Zn4Se3Te (I-42m)

The starting structure is that of ZnSe (F-43m), with 1/4 of the Se replaced by Te in one ordered arrangement.

We optimised the atoms and lattice with plane-wave PBEsol in GPAW, keeping the symmetry. We then ran PBEsol+D3(BJ)+U (VASP; U = 7.5 eV on Zn d) on the result. For comparison we relaxed it with the hybrid HSE06 (VASP) and the machine-learned potential SevenNet-l3i5.

Computing times, on virtual CPUs of a shared AMD EPYC server
Method | k-points | One run
PBEsol (GPAW) | 6×6×6 | 7.2 min on 2 CPUs
PBEsol+D3(BJ)+U (VASP) | 6×6×6 | not given
r2SCAN (GPAW) | 6×6×6 | 8.3 min on 8 CPUs
r2SCAN-L (VASP) | 6×6×6 | not given
DD-r2SCANH (VASP) | 4×4×4 | not given
HSE06 (VASP) | 3×3×3 | not given
SevenNet-l3i5 | n/a | under 1 s on 1 CPU
One run is the wall time to compute the 8-atom cell from scratch, at fixed geometry with those k-points, plus any analysis of its bands, orbitals and charges, which differs between methods. One run of DD-r2SCANH (VASP) leaves out the run for its permittivity. Semilocal runs correct the energies, forces and stresses of HSE06 (VASP) for a coarse k-mesh, and a single run's time leaves them out.

Spin-orbit coupling is left out of the properties listed below, though the crystal holds Te. The HSE06 k-mesh is coarse, which can put its gap about 0.05 eV off.

The crystal is tetragonal (I-42m). Its primitive cell in fractional coordinates:
a, b, c = 7.022, 7.022, 7.022 Å; α, β, γ = 131.76°, 131.76°, 70.62°
Zn 0.1319 0.6092 0
Zn 0.6092 0.1319 0
Zn 0.8681 0.8681 0.4773
Zn 0.3908 0.3908 0.5227
Se 0.5 0.5 0
Se 0.25 0.75 0.5
Se 0.75 0.25 0.5
Te 0 0 0

Zn has 3 Se at 2.44 to 2.46 and 1 Te at 2.59 Å.

Band gap (eV): PBEsol gives 1.16, HSE06 gives 2.18, PBEsol+D3(BJ)+U gives 1.51
Formation energy (eV/atom): PBEsol gives −0.590, HSE06 gives −0.792, SevenNet-l3i5 gives −0.647
Volume per atom (Å³): PBEsol gives 23.60, HSE06 gives 24.50, SevenNet-l3i5 gives 25.03
Bulk modulus (GPa): PBEsol gives 62, SevenNet-l3i5 gives 53
Harmonic-mean electron mass (m_e): PBEsol gives 0.090, PBEsol+D3(BJ)+U gives 0.112
Harmonic-mean hole mass (m_e): PBEsol gives 0.21, PBEsol+D3(BJ)+U gives 0.25
Shear modulus (GPa): PBEsol gives 28, SevenNet-l3i5 gives 19

In PBEsol the gap is direct; the valence edge is mainly Se p and Te p; the conduction edge is mainly Zn s and Se s.

At 0 K, PBEsol finds no imaginary vibration at the zone centre.